Relaxed structures: BaCeO2F2

Films of BaCeO2F2 with (11-20) faces were cut to different thicknesses. Each has the bulk's composition, and bare surfaces. Indices refer to the conventional cell of the ordered crystal (R3m). The in-plane lattice was held at the bulk's, and all atoms relaxed.

The (11-20) surface of BaCeO2F2 (R3m), 4.1 Å film, relaxed in PBE (GPAW):
12
Lattice="7.3288 0 0 -2.2902 6.7163 0 0 0 15.0484" pbc="T T F"
F 1.043 3.811 6.146
Ba 3.884 5.158 6.398
O -0.793 6.199 6.416
O 6.499 0.995 6.789
F 3.353 2.425 6.822
Ce 1.129 1.561 7.08
Ce -0.016 4.92 7.969
F 2.208 5.783 8.227
O 5.354 4.353 8.26
O 0.353 2.84 8.633
Ba 5.029 1.8 8.651
F 2.189 0.452 8.902
